Relaxed structures: Pt3Al

The amount of W in Pt3Al was varied, by putting it in place of one Pt atom (site 1 of 2) in cells of 32 and 8 atoms. In each cell the atoms and the lattice relaxed.

W substituting for Pt (site 1 of 2) in Pt3Al (I4/mcm), 4.17% W, relaxed in r2SCAN:
{"group": "I422", "cell": {"a": 7.81, "c": 15.545}, "sites": [["Al", "8g", 0.2371, 0.2371, 0.5], ["Al", "8j", 0.2482, 0.2518, 0.75], ["Pt", "2b", 0, 0, 0.5], ["Pt", "4c", 0, 0.5, 0], ["Pt", "4d", 0, 0.5, 0.25], ["Pt", "4e", 0, 0, 0.2477], ["Pt", "16k", 0.0234, 0.2508, 0.3735], ["Pt", "16k", 0.0254, 0.2485, 0.881], ["W", "2a", 0, 0, 0]]}

W substituting for Pt (site 1 of 2) in Pt3Al (I4/mcm), 4.17% W, relaxed in PBEsol:
{"group": "I422", "cell": {"a": 7.775, "c": 15.478}, "sites": [["Al", "8g", 0.2387, 0.2387, 0.5], ["Al", "8j", 0.2495, 0.2505, 0.75], ["Pt", "2b", 0, 0, 0.5], ["Pt", "4c", 0, 0.5, 0], ["Pt", "4d", 0, 0.5, 0.25], ["Pt", "4e", 0, 0, 0.2482], ["Pt", "16k", 0.0085, 0.251, 0.3739], ["Pt", "16k", 0.0092, 0.2488, 0.88], ["W", "2a", 0, 0, 0]]}

W substituting for Pt (site 1 of 2) in Pt3Al (I4/mcm), 4.17% W, relaxed in HSE06:
{"group": "I422", "cell": {"a": 7.795, "c": 15.488}, "sites": [["Al", "8g", 0.2363, 0.2363, 0.5], ["Al", "8j", 0.2484, 0.2516, 0.75], ["Pt", "2b", 0, 0, 0.5], ["Pt", "4c", 0, 0.5, 0], ["Pt", "4d", 0, 0.5, 0.25], ["Pt", "4e", 0, 0, 0.2477], ["Pt", "16k", 0.0218, 0.2509, 0.3737], ["Pt", "16k", 0.0244, 0.2483, 0.8814], ["W", "2a", 0, 0, 0]]}

W substituting for Pt (site 1 of 2) in Pt3Al (I4/mcm), 16.7% W, relaxed in r2SCAN:
{"group": "I422", "cell": {"a": 5.561, "c": 7.74}, "sites": [["Al", "4c", 0, 0.5, 0], ["Pt", "2b", 0, 0, 0.5], ["Pt", "8j", 0.2494, 0.2506, 0.75], ["W", "2a", 0, 0, 0]]}

W substituting for Pt (site 1 of 2) in Pt3Al (I4/mcm), 16.7% W, relaxed in PBEsol:
{"group": "I422", "cell": {"a": 5.535, "c": 7.721}, "sites": [["Al", "4c", 0, 0.5, 0], ["Pt", "2b", 0, 0, 0.5], ["Pt", "8j", 0.2497, 0.2503, 0.75], ["W", "2a", 0, 0, 0]]}

W substituting for Pt (site 1 of 2) in Pt3Al (I4/mcm), 16.7% W, relaxed in r2SCAN+SOC:
{"group": "I422", "cell": {"a": 5.555, "c": 7.741}, "sites": [["Al", "4c", 0, 0.5, 0], ["Pt", "2b", 0, 0, 0.5], ["Pt", "8j", 0.2496, 0.2504, 0.75], ["W", "2a", 0, 0, 0]]}

W substituting for Pt (site 1 of 2) in Pt3Al (I4/mcm), 16.7% W, relaxed in HISS:
{"group": "I422", "cell": {"a": 5.515, "c": 7.742}, "sites": [["Al", "4c", 0, 0.5, 0], ["Pt", "2b", 0, 0, 0.5], ["Pt", "8j", 0.249, 0.251, 0.75], ["W", "2a", 0, 0, 0]]}
